Relaxed structures: VIr5

In VIr5, a fraction x of the V atoms was replaced by Ta. Every composition used one cell of 12 atoms with 2 of these sites, and the atoms and the lattice relaxed.

VIr5 (started in Cmmm), relaxed in mBEEF (VASP):
{"group": "P2/m", "cell": {"a": 3.777, "b": 3.78, "c": 5.951, "beta": 108.48}, "sites": [["Ir", "1e", 0.5, 0.5, 0], ["Ir", "2m", 0.3377, 0, 0.6756], ["Ir", "2n", 0.1647, 0.5, 0.3294], ["V", "1a", 0, 0, 0]]}

VIr5 (started in Cmmm), relaxed in HSE06 (our DFT code):
{"group": "P2/m", "cell": {"a": 3.806, "b": 3.819, "c": 5.985, "beta": 108.54}, "sites": [["Ir", "1e", 0.5, 0.5, 0], ["Ir", "2m", 0.3391, 0, 0.6787], ["Ir", "2n", 0.1642, 0.5, 0.3285], ["V", "1a", 0, 0, 0]]}

TaVIr10 (C2/m), relaxed in PBEsol (our DFT code) (doubtful: it relaxed to a cell whose proportions differ from the given one's by over 8%):
{"group": "C2/m", "cell": {"a": 7.682, "b": 7.694, "c": 6.057, "beta": 108.48}, "sites": [["Ir", "4e", 0.25, 0.25, 0], ["Ir", "4i", 0.1657, 0.5, 0.678], ["Ir", "4i", 0.1714, 0, 0.6731], ["Ir", "8j", 0.0832, 0.2526, 0.3328], ["Ta", "2a", 0, 0, 0], ["V", "2b", 0, 0.5, 0]]}

TaVIr10 (C2/m), relaxed in mBEEF (VASP):
{"group": "C2/m", "cell": {"a": 7.616, "b": 7.619, "c": 6.003, "beta": 108.5}, "sites": [["Ir", "4e", 0.25, 0.25, 0], ["Ir", "4i", 0.1657, 0.5, 0.6768], ["Ir", "4i", 0.171, 0, 0.6721], ["Ir", "8j", 0.0834, 0.2526, 0.3334], ["Ta", "2a", 0, 0, 0], ["V", "2b", 0, 0.5, 0]]}

TaVIr10 (C2/m), relaxed in HSE06 (our DFT code):
{"group": "C2/m", "cell": {"a": 7.679, "b": 7.708, "c": 6.041, "beta": 108.53}, "sites": [["Ir", "4e", 0.25, 0.25, 0], ["Ir", "4i", 0.1652, 0.5, 0.6804], ["Ir", "4i", 0.1727, 0, 0.6747], ["Ir", "8j", 0.0834, 0.2526, 0.3333], ["Ta", "2a", 0, 0, 0], ["V", "2b", 0, 0.5, 0]]}
